Crystal record: TiMoCo3Al3 (R-3m)

This crystal was modelled from TiNbCo3Al3 (R-3m; itself made from TiCo3 by substitution) by replacing Nb by Mo.

The geometry is from r2SCAN (VASP, 450 eV cutoff) under symmetry constraints. Single-point runs followed with SCAN (VASP). Values from PBEsol (VASP) and the machine-learned potential MACE-MPA-0 follow a separate relaxation.

Computing times, on virtual CPUs of a shared Intel Xeon server
Method | k-points | One run
r2SCAN (VASP) | 9×9×9 | not given
r2SCAN (GPAW) | 9×9×9 | 5.9 min on 8 CPUs
PBEsol (VASP) | 9×9×9 | not given
SCAN (VASP) | 9×9×9 | not given
MACE-MPA-0 | n/a | under 1 s on 1 CPU
One run is the wall time to compute the 8-atom cell from scratch, at fixed geometry with those k-points, plus any analysis of its bands, orbitals and charges, which differs between methods.

r2SCAN tends to overstate a metal's moments. The density of states is a broadened average over interpolated bands, and can be 20% or more from the value at the Fermi level itself. Bulk TiMoCo3Al3 was computed with parallel spins. At its relaxed geometry under PBEsol, one antiparallel start ends within 15 meV per magnetic atom, so the true order is left open. That test may not hold for r2SCAN, which finds much larger moments.

Property | Method and value
Formation energy (eV/atom) | r2SCAN gives −0.215, PBEsol gives −0.233, MACE-MPA-0 gives −0.218
Spin moment per atom (μB) | r2SCAN gives 0.58, PBEsol gives 0.14, SCAN gives 0.60
Volume per atom (Å³) | r2SCAN gives 13.46, PBEsol gives 12.84, MACE-MPA-0 gives 13.19
Bulk modulus (GPa) | MACE-MPA-0 gives 146
Density of states at E_F (states/eV per atom) | r2SCAN gives 0.68, PBEsol gives 0.75, SCAN gives 0.57

It has no band gap in r2SCAN, and the states at the Fermi level are mainly Co d.

At 0 K, MACE-MPA-0 finds it unstable, with imaginary vibration at the zone centre (down to 56i cm⁻¹).

The crystal is trigonal (R-3m). Its primitive cell in POSCAR format:
TiMoCo3Al3
1.0
2.7308 1.5767 4.1678
-2.7308 1.5767 4.1678
0 -3.1533 4.1678
Al Ti Co Mo
3 1 3 1
Direct
0.5 0 0.5
0.5 0.5 0
0 0.5 0.5
0 0 0
0.5 0 0
0 0.5 0
0 0 0.5
0.5 0.5 0.5